Relaxed structures: LaGaO3

In LaGaO3, one Ga atom in 8 was replaced by Cu, As or Se. All runs used one cell of 40 atoms, in which the atoms and the lattice relaxed.

LaGaO3 (Pnma), relaxed in r2SCAN+D4:
{"group": "Pnma", "cell": {"a": 5.486, "b": 7.761, "c": 5.51}, "sites": [["Ga", "4a", 0, 0, 0], ["La", "4c", 0.0198, 0.25, 0.4948], ["O", "4c", 0.0083, 0.75, 0.0691], ["O", "8d", 0.2265, 0.537, 0.727]]}

LaGaO3 (Pnma), relaxed in PBE0:
{"group": "Pnma", "cell": {"a": 5.506, "b": 7.78, "c": 5.506}, "sites": [["Ga", "4a", 0, 0, 0], ["La", "4c", 0.0264, 0.25, 0.4935], ["O", "4c", 0.0115, 0.75, 0.0716], ["O", "8d", 0.2217, 0.5385, 0.7225]]}

Cu substituting for Ga in LaGaO3 (Pnma), 1 in 8, spin-polarized, relaxed in HSE06:
{"group": "P-1", "cell": {"a": 7.783, "b": 7.785, "c": 9.516, "alpha": 114.09, "beta": 114.08, "gamma": 90.0}, "sites": [["Cu", "1h", 0.5, 0.5, 0.5], ["Ga", "1b", 0, 0, 0.5], ["Ga", "1f", 0.5, 0, 0.5], ["Ga", "1g", 0, 0.5, 0.5], ["Ga", "2i", 0.2494, 0.2483, 0.9977], ["Ga", "2i", 0.2502, 0.7496, 0.0001], ["La", "2i", 0.1095, 0.6148, 0.2506], ["La", "2i", 0.1151, 0.11, 0.2501], ["La", "2i", 0.3864, 0.3936, 0.7487], ["La", "2i", 0.3933, 0.8842, 0.7493], ["O", "2i", 0.0183, 0.741, 0.0379], ["O", "2i", 0.0476, 0.2701, 0.5388], ["O", "2i", 0.0836, 0.6542, 0.7496], ["O", "2i", 0.1546, 0.0813, 0.7493], ["O", "2i", 0.2308, 0.9528, 0.4615], ["O", "2i", 0.2414, 0.0187, 0.0387], ["O", "2i", 0.2592, 0.4807, 0.9616], ["O", "2i", 0.2701, 0.549, 0.5395], ["O", "2i", 0.3445, 0.4172, 0.2501], ["O", "2i", 0.4162, 0.8445, 0.2503], ["O", "2i", 0.4509, 0.2297, 0.4602], ["O", "2i", 0.4811, 0.7589, 0.9613]]}

Cu substituting for Ga in LaGaO3 (Pnma), 1 in 8, spin-polarized, relaxed in PBEsol:
{"group": "P-1", "cell": {"a": 7.773, "b": 7.774, "c": 9.5, "alpha": 114.04, "beta": 114.03, "gamma": 90.08}, "sites": [["Cu", "1h", 0.5, 0.5, 0.5], ["Ga", "1b", 0, 0, 0.5], ["Ga", "1f", 0.5, 0, 0.5], ["Ga", "1g", 0, 0.5, 0.5], ["Ga", "2i", 0.2493, 0.248, 0.9973], ["Ga", "2i", 0.2503, 0.7495, 0.0001], ["La", "2i", 0.1094, 0.6143, 0.2507], ["La", "2i", 0.1147, 0.1098, 0.25], ["La", "2i", 0.387, 0.3945, 0.7483], ["La", "2i", 0.3941, 0.8846, 0.7494], ["O", "2i", 0.0188, 0.74, 0.0386], ["O", "2i", 0.0493, 0.2703, 0.5396], ["O", "2i", 0.0834, 0.6547, 0.7497], ["O", "2i", 0.1551, 0.0804, 0.7493], ["O", "2i", 0.2303, 0.9513, 0.4608], ["O", "2i", 0.2403, 0.0188, 0.0392], ["O", "2i", 0.26, 0.4802, 0.9605], ["O", "2i", 0.2696, 0.5512, 0.5403], ["O", "2i", 0.3432, 0.417, 0.2487], ["O", "2i", 0.4164, 0.8435, 0.2502], ["O", "2i", 0.4489, 0.2285, 0.4593], ["O", "2i", 0.4807, 0.7601, 0.9609]]}

Cu substituting for Ga in LaGaO3 (Pnma), 1 in 8, spin-polarized, relaxed in r2SCAN:
{"group": "P-1", "cell": {"a": 7.793, "b": 7.794, "c": 9.522, "alpha": 114.01, "beta": 114.0, "gamma": 90.21}, "sites": [["Cu", "1h", 0.5, 0.5, 0.5], ["Ga", "1b", 0, 0, 0.5], ["Ga", "1f", 0.5, 0, 0.5], ["Ga", "1g", 0, 0.5, 0.5], ["Ga", "2i", 0.2493, 0.2482, 0.9974], ["Ga", "2i", 0.2502, 0.7496, 0.0001], ["La", "2i", 0.1131, 0.617, 0.2506], ["La", "2i", 0.1177, 0.1137, 0.2501], ["La", "2i", 0.3842, 0.3901, 0.7487], ["La", "2i", 0.3897, 0.8819, 0.7495], ["O", "2i", 0.0176, 0.744, 0.0361], ["O", "2i", 0.0433, 0.269, 0.537], ["O", "2i", 0.0869, 0.6543, 0.7496], ["O", "2i", 0.1544, 0.0845, 0.7493], ["O", "2i", 0.2318, 0.9573, 0.4636], ["O", "2i", 0.2443, 0.0178, 0.0367], ["O", "2i", 0.256, 0.4815, 0.9631], ["O", "2i", 0.2685, 0.5447, 0.5376], ["O", "2i", 0.3438, 0.4137, 0.2487], ["O", "2i", 0.4129, 0.8444, 0.2503], ["O", "2i", 0.4552, 0.23, 0.462], ["O", "2i", 0.482, 0.7562, 0.9635]]}

Cu substituting for Ga in LaGaO3 (Pnma), 1 in 8, spin-polarized, relaxed in r2SCAN+D4:
{"group": "P-1", "cell": {"a": 7.773, "b": 7.774, "c": 9.493, "alpha": 113.98, "beta": 113.99, "gamma": 90.29}, "sites": [["Cu", "1b", 0, 0, 0.5], ["Ga", "1f", 0.5, 0, 0.5], ["Ga", "1g", 0, 0.5, 0.5], ["Ga", "1h", 0.5, 0.5, 0.5], ["Ga", "2i", 0.2497, 0.7502, 0.0001], ["Ga", "2i", 0.2517, 0.2507, 0.0025], ["La", "2i", 0.1107, 0.1163, 0.2513], ["La", "2i", 0.1176, 0.6137, 0.2506], ["La", "2i", 0.3813, 0.8889, 0.7494], ["La", "2i", 0.3855, 0.3816, 0.7499], ["O", "2i", 0.0185, 0.2452, 0.037], ["O", "2i", 0.0433, 0.7685, 0.5377], ["O", "2i", 0.0864, 0.1565, 0.7512], ["O", "2i", 0.1547, 0.587, 0.7496], ["O", "2i", 0.2309, 0.458, 0.4628], ["O", "2i", 0.2453, 0.5178, 0.0362], ["O", "2i", 0.2549, 0.9819, 0.9634], ["O", "2i", 0.2698, 0.0433, 0.5381], ["O", "2i", 0.3442, 0.9129, 0.2503], ["O", "2i", 0.4154, 0.3452, 0.2507], ["O", "2i", 0.4587, 0.7318, 0.4634], ["O", "2i", 0.4821, 0.2545, 0.9631]]}

Cu substituting for Ga in LaGaO3 (Pnma), 1 in 8, spin-polarized, relaxed in PBE0:
{"group": "P-1", "cell": {"a": 7.782, "b": 7.782, "c": 9.518, "alpha": 114.07, "beta": 114.05, "gamma": 90.04}, "sites": [["Cu", "1h", 0.5, 0.5, 0.5], ["Ga", "1b", 0, 0, 0.5], ["Ga", "1f", 0.5, 0, 0.5], ["Ga", "1g", 0, 0.5, 0.5], ["Ga", "2i", 0.2494, 0.2484, 0.9977], ["Ga", "2i", 0.2502, 0.7496, 0.0001], ["La", "2i", 0.11, 0.615, 0.2506], ["La", "2i", 0.1154, 0.1105, 0.2501], ["La", "2i", 0.3861, 0.393, 0.7487], ["La", "2i", 0.3927, 0.884, 0.7494], ["O", "2i", 0.0182, 0.741, 0.0375], ["O", "2i", 0.0471, 0.2699, 0.5384], ["O", "2i", 0.0842, 0.6542, 0.7496], ["O", "2i", 0.1544, 0.082, 0.7494], ["O", "2i", 0.2311, 0.9534, 0.4619], ["O", "2i", 0.2414, 0.0186, 0.0383], ["O", "2i", 0.2591, 0.4809, 0.962], ["O", "2i", 0.2701, 0.5485, 0.5391], ["O", "2i", 0.3446, 0.4167, 0.25], ["O", "2i", 0.4157, 0.8448, 0.2504], ["O", "2i", 0.4514, 0.2304, 0.4608], ["O", "2i", 0.4813, 0.7589, 0.9618]]}

As substituting for Ga in LaGaO3 (Pnma), 1 in 8, relaxed in HSE06:
{"group": "P-1", "cell": {"a": 7.844, "b": 7.848, "c": 9.588, "alpha": 114.0, "beta": 113.94, "gamma": 90.3}, "sites": [["As", "1h", 0.5, 0.5, 0.5], ["Ga", "1b", 0, 0, 0.5], ["Ga", "1f", 0.5, 0, 0.5], ["Ga", "1g", 0, 0.5, 0.5], ["Ga", "2i", 0.2496, 0.249, 0.9978], ["Ga", "2i", 0.2504, 0.7491, 0.0004], ["La", "2i", 0.1014, 0.6383, 0.2477], ["La", "2i", 0.1067, 0.1423, 0.2461], ["La", "2i", 0.3856, 0.352, 0.7503], ["La", "2i", 0.3946, 0.866, 0.7527], ["O", "2i", 0.019, 0.2992, 0.0389], ["O", "2i", 0.056, 0.2666, 0.538], ["O", "2i", 0.0828, 0.0957, 0.7507], ["O", "2i", 0.1586, 0.671, 0.752], ["O", "2i", 0.2176, 0.5122, 0.4553], ["O", "2i", 0.2388, 0.0193, 0.0386], ["O", "2i", 0.2575, 0.478, 0.9562], ["O", "2i", 0.2681, 0.9813, 0.5387], ["O", "2i", 0.3451, 0.8251, 0.2484], ["O", "2i", 0.4188, 0.401, 0.2396], ["O", "2i", 0.44, 0.218, 0.4554], ["O", "2i", 0.4794, 0.1977, 0.9559]]}

As substituting for Ga in LaGaO3 (Pnma), 1 in 8, relaxed in PBEsol:
{"group": "P-1", "cell": {"a": 7.832, "b": 7.835, "c": 9.573, "alpha": 114.04, "beta": 113.95, "gamma": 90.24}, "sites": [["As", "1h", 0.5, 0.5, 0.5], ["Ga", "1b", 0, 0, 0.5], ["Ga", "1f", 0.5, 0, 0.5], ["Ga", "1g", 0, 0.5, 0.5], ["Ga", "2i", 0.2495, 0.2488, 0.9976], ["Ga", "2i", 0.2504, 0.7491, 0.0004], ["La", "2i", 0.1012, 0.6384, 0.2477], ["La", "2i", 0.1065, 0.1428, 0.2462], ["La", "2i", 0.3858, 0.3517, 0.7503], ["La", "2i", 0.3951, 0.8656, 0.7526], ["O", "2i", 0.0195, 0.3006, 0.0397], ["O", "2i", 0.0569, 0.2671, 0.5387], ["O", "2i", 0.0824, 0.0949, 0.7506], ["O", "2i", 0.1594, 0.6713, 0.7519], ["O", "2i", 0.2174, 0.5121, 0.4542], ["O", "2i", 0.2383, 0.0197, 0.0395], ["O", "2i", 0.2581, 0.4777, 0.9555], ["O", "2i", 0.2685, 0.9809, 0.5393], ["O", "2i", 0.3444, 0.8247, 0.2485], ["O", "2i", 0.4194, 0.402, 0.2398], ["O", "2i", 0.4389, 0.2179, 0.4546], ["O", "2i", 0.479, 0.1964, 0.9553]]}

As substituting for Ga in LaGaO3 (Pnma), 1 in 8, relaxed in r2SCAN:
{"group": "P-1", "cell": {"a": 7.852, "b": 7.854, "c": 9.606, "alpha": 114.11, "beta": 114.01, "gamma": 90.01}, "sites": [["As", "1b", 0, 0, 0.5], ["Ga", "1f", 0.5, 0, 0.5], ["Ga", "1g", 0, 0.5, 0.5], ["Ga", "1h", 0.5, 0.5, 0.5], ["Ga", "2i", 0.2494, 0.7488, 0.9996], ["Ga", "2i", 0.2507, 0.2514, 0.0027], ["La", "2i", 0.1087, 0.1153, 0.2474], ["La", "2i", 0.1168, 0.6053, 0.2497], ["La", "2i", 0.3912, 0.8926, 0.754], ["La", "2i", 0.3948, 0.3885, 0.7526], ["O", "2i", 0.0201, 0.2447, 0.0425], ["O", "2i", 0.0574, 0.7614, 0.543], ["O", "2i", 0.0847, 0.1624, 0.761], ["O", "2i", 0.1547, 0.5798, 0.7515], ["O", "2i", 0.2329, 0.4458, 0.4634], ["O", "2i", 0.2455, 0.5211, 0.0422], ["O", "2i", 0.2582, 0.9815, 0.9632], ["O", "2i", 0.2822, 0.0541, 0.5436], ["O", "2i", 0.3409, 0.9159, 0.2481], ["O", "2i", 0.4143, 0.3453, 0.2495], ["O", "2i", 0.4474, 0.7297, 0.4639], ["O", "2i", 0.482, 0.2574, 0.9632]]}

As substituting for Ga in LaGaO3 (Pnma), 1 in 8, relaxed in r2SCAN+D4:
{"group": "P-1", "cell": {"a": 7.832, "b": 7.834, "c": 9.574, "alpha": 114.08, "beta": 113.98, "gamma": 90.07}, "sites": [["As", "1b", 0, 0, 0.5], ["Ga", "1f", 0.5, 0, 0.5], ["Ga", "1g", 0, 0.5, 0.5], ["Ga", "1h", 0.5, 0.5, 0.5], ["Ga", "2i", 0.2493, 0.7488, 0.9997], ["Ga", "2i", 0.2508, 0.2515, 0.0028], ["La", "2i", 0.1092, 0.1157, 0.2473], ["La", "2i", 0.1173, 0.606, 0.2497], ["La", "2i", 0.3908, 0.892, 0.7541], ["La", "2i", 0.394, 0.3881, 0.7527], ["O", "2i", 0.0201, 0.246, 0.0425], ["O", "2i", 0.0572, 0.7615, 0.543], ["O", "2i", 0.0852, 0.1629, 0.761], ["O", "2i", 0.1548, 0.58, 0.7515], ["O", "2i", 0.233, 0.4461, 0.4635], ["O", "2i", 0.2469, 0.5211, 0.0422], ["O", "2i", 0.2567, 0.9815, 0.9632], ["O", "2i", 0.2823, 0.0537, 0.5438], ["O", "2i", 0.3404, 0.9155, 0.2482], ["O", "2i", 0.4142, 0.3451, 0.2496], ["O", "2i", 0.4478, 0.7299, 0.4641], ["O", "2i", 0.4821, 0.256, 0.9633]]}

As substituting for Ga in LaGaO3 (Pnma), 1 in 8, relaxed in PBE0:
{"group": "P-1", "cell": {"a": 7.844, "b": 7.847, "c": 9.589, "alpha": 114.01, "beta": 113.95, "gamma": 90.27}, "sites": [["As", "1h", 0.5, 0.5, 0.5], ["Ga", "1b", 0, 0, 0.5], ["Ga", "1f", 0.5, 0, 0.5], ["Ga", "1g", 0, 0.5, 0.5], ["Ga", "2i", 0.2497, 0.249, 0.9978], ["Ga", "2i", 0.2504, 0.7491, 0.0004], ["La", "2i", 0.1018, 0.638, 0.2477], ["La", "2i", 0.1069, 0.1418, 0.2461], ["La", "2i", 0.3854, 0.3524, 0.7503], ["La", "2i", 0.3941, 0.8663, 0.7527], ["O", "2i", 0.0189, 0.2987, 0.0386], ["O", "2i", 0.0556, 0.2665, 0.5377], ["O", "2i", 0.0833, 0.0957, 0.7507], ["O", "2i", 0.1586, 0.6705, 0.752], ["O", "2i", 0.2177, 0.5122, 0.4555], ["O", "2i", 0.239, 0.0191, 0.0383], ["O", "2i", 0.2574, 0.4781, 0.9565], ["O", "2i", 0.2679, 0.9814, 0.5383], ["O", "2i", 0.3451, 0.8255, 0.2484], ["O", "2i", 0.4183, 0.401, 0.2396], ["O", "2i", 0.4404, 0.2181, 0.4557], ["O", "2i", 0.4796, 0.1982, 0.9562]]}

Se substituting for Ga in LaGaO3 (Pnma), 1 in 8, spin-polarized, relaxed in HSE06:
{"group": "P-1", "cell": {"a": 7.783, "b": 8.008, "c": 9.516, "alpha": 66.11, "beta": 66.01, "gamma": 89.76}, "sites": [["Ga", "1f", 0.5, 0, 0.5], ["Ga", "1g", 0, 0.5, 0.5], ["Ga", "1h", 0.5, 0.5, 0.5], ["Ga", "2i", 0.2504, 0.2523, 0.9972], ["Ga", "2i", 0.2509, 0.7552, 0.999], ["La", "2i", 0.0985, 0.6002, 0.7547], ["La", "2i", 0.1136, 0.0987, 0.7522], ["La", "2i", 0.3963, 0.8811, 0.2507], ["La", "2i", 0.3978, 0.3978, 0.2436], ["O", "2i", 0.0204, 0.7443, 0.9568], ["O", "2i", 0.0703, 0.3179, 0.4296], ["O", "2i", 0.0832, 0.679, 0.2431], ["O", "2i", 0.1615, 0.0848, 0.2463], ["O", "2i", 0.2301, 0.9285, 0.5431], ["O", "2i", 0.2453, 0.0249, 0.9564], ["O", "2i", 0.2577, 0.486, 0.0353], ["O", "2i", 0.2766, 0.563, 0.4629], ["O", "2i", 0.3444, 0.4154, 0.7506], ["O", "2i", 0.4228, 0.854, 0.7488], ["O", "2i", 0.4376, 0.2289, 0.534], ["O", "2i", 0.4813, 0.7545, 0.0402], ["Se", "1b", 0, 0, 0.5]]}

Se substituting for Ga in LaGaO3 (Pnma), 1 in 8, spin-polarized, relaxed in PBEsol:
{"group": "P-1", "cell": {"a": 7.77, "b": 7.965, "c": 9.472, "alpha": 113.48, "beta": 113.77, "gamma": 90.18}, "sites": [["Ga", "1b", 0, 0, 0.5], ["Ga", "1f", 0.5, 0, 0.5], ["Ga", "1g", 0, 0.5, 0.5], ["Ga", "2i", 0.249, 0.247, 0.9966], ["Ga", "2i", 0.2494, 0.7444, 0.9997], ["La", "2i", 0.1029, 0.1043, 0.2426], ["La", "2i", 0.1051, 0.6203, 0.2513], ["La", "2i", 0.3861, 0.403, 0.7521], ["La", "2i", 0.4002, 0.9007, 0.7559], ["O", "2i", 0.0201, 0.7484, 0.0419], ["O", "2i", 0.0639, 0.2707, 0.5341], ["O", "2i", 0.0773, 0.646, 0.7488], ["O", "2i", 0.1559, 0.0848, 0.7502], ["O", "2i", 0.2242, 0.9375, 0.4621], ["O", "2i", 0.2435, 0.0129, 0.0346], ["O", "2i", 0.2537, 0.4748, 0.956], ["O", "2i", 0.2691, 0.5753, 0.544], ["O", "2i", 0.3337, 0.411, 0.2447], ["O", "2i", 0.4171, 0.8185, 0.2448], ["O", "2i", 0.4306, 0.1828, 0.4257], ["O", "2i", 0.4792, 0.7545, 0.9564], ["Se", "1h", 0.5, 0.5, 0.5]]}

Se substituting for Ga in LaGaO3 (Pnma), 1 in 8, spin-polarized, relaxed in r2SCAN:
{"group": "P-1", "cell": {"a": 7.787, "b": 7.992, "c": 9.482, "alpha": 113.31, "beta": 113.65, "gamma": 90.48}, "sites": [["Ga", "1b", 0, 0, 0.5], ["Ga", "1f", 0.5, 0, 0.5], ["Ga", "1g", 0, 0.5, 0.5], ["Ga", "2i", 0.2488, 0.247, 0.9963], ["Ga", "2i", 0.2494, 0.7442, 0.9995], ["La", "2i", 0.1059, 0.1088, 0.2419], ["La", "2i", 0.1104, 0.6235, 0.251], ["La", "2i", 0.3822, 0.3972, 0.753], ["La", "2i", 0.3947, 0.8967, 0.7561], ["O", "2i", 0.0191, 0.7572, 0.0394], ["O", "2i", 0.0603, 0.269, 0.5308], ["O", "2i", 0.0812, 0.6453, 0.7487], ["O", "2i", 0.1556, 0.0889, 0.7501], ["O", "2i", 0.2254, 0.9409, 0.465], ["O", "2i", 0.2446, 0.4753, 0.9578], ["O", "2i", 0.2523, 0.0116, 0.0317], ["O", "2i", 0.2675, 0.5713, 0.5415], ["O", "2i", 0.3343, 0.4074, 0.2443], ["O", "2i", 0.4119, 0.8162, 0.2449], ["O", "2i", 0.433, 0.18, 0.4243], ["O", "2i", 0.4808, 0.746, 0.9598], ["Se", "1h", 0.5, 0.5, 0.5]]}

Se substituting for Ga in LaGaO3 (Pnma), 1 in 8, spin-polarized, relaxed in r2SCAN+D4:
{"group": "P-1", "cell": {"a": 7.768, "b": 7.964, "c": 9.442, "alpha": 113.15, "beta": 113.56, "gamma": 90.65}, "sites": [["Ga", "1b", 0, 0, 0.5], ["Ga", "1f", 0.5, 0, 0.5], ["Ga", "1g", 0, 0.5, 0.5], ["Ga", "2i", 0.2486, 0.2468, 0.9962], ["Ga", "2i", 0.2496, 0.7442, 0.9999], ["La", "2i", 0.1069, 0.1108, 0.2416], ["La", "2i", 0.1123, 0.6247, 0.2511], ["La", "2i", 0.3808, 0.396, 0.7532], ["La", "2i", 0.3926, 0.8954, 0.7563], ["O", "2i", 0.0192, 0.7621, 0.0392], ["O", "2i", 0.0597, 0.2685, 0.5302], ["O", "2i", 0.0823, 0.6454, 0.7487], ["O", "2i", 0.156, 0.0898, 0.75], ["O", "2i", 0.226, 0.942, 0.4653], ["O", "2i", 0.2399, 0.4753, 0.9581], ["O", "2i", 0.257, 0.011, 0.031], ["O", "2i", 0.2671, 0.5709, 0.5408], ["O", "2i", 0.3329, 0.4054, 0.2441], ["O", "2i", 0.4111, 0.8145, 0.2455], ["O", "2i", 0.4342, 0.1796, 0.4224], ["O", "2i", 0.481, 0.7412, 0.9604], ["Se", "1h", 0.5, 0.5, 0.5]]}

Se substituting for Ga in LaGaO3 (Pnma), 1 in 8, spin-polarized, relaxed in PBE0:
{"group": "P-1", "cell": {"a": 7.782, "b": 8.006, "c": 9.514, "alpha": 66.15, "beta": 66.05, "gamma": 89.82}, "sites": [["Ga", "1f", 0.5, 0, 0.5], ["Ga", "1g", 0, 0.5, 0.5], ["Ga", "1h", 0.5, 0.5, 0.5], ["Ga", "2i", 0.2503, 0.2522, 0.9973], ["Ga", "2i", 0.2509, 0.7552, 0.9991], ["La", "2i", 0.099, 0.6004, 0.7547], ["La", "2i", 0.114, 0.0991, 0.7522], ["La", "2i", 0.3958, 0.8807, 0.2507], ["La", "2i", 0.3976, 0.3972, 0.2435], ["O", "2i", 0.0203, 0.7447, 0.957], ["O", "2i", 0.0704, 0.318, 0.4293], ["O", "2i", 0.0837, 0.6794, 0.2432], ["O", "2i", 0.1617, 0.0855, 0.2464], ["O", "2i", 0.2303, 0.9288, 0.5429], ["O", "2i", 0.2457, 0.0248, 0.9566], ["O", "2i", 0.2573, 0.4862, 0.0349], ["O", "2i", 0.2763, 0.5628, 0.4633], ["O", "2i", 0.3444, 0.415, 0.7506], ["O", "2i", 0.4223, 0.8542, 0.7488], ["O", "2i", 0.4379, 0.2291, 0.5337], ["O", "2i", 0.4813, 0.754, 0.04], ["Se", "1b", 0, 0, 0.5]]}
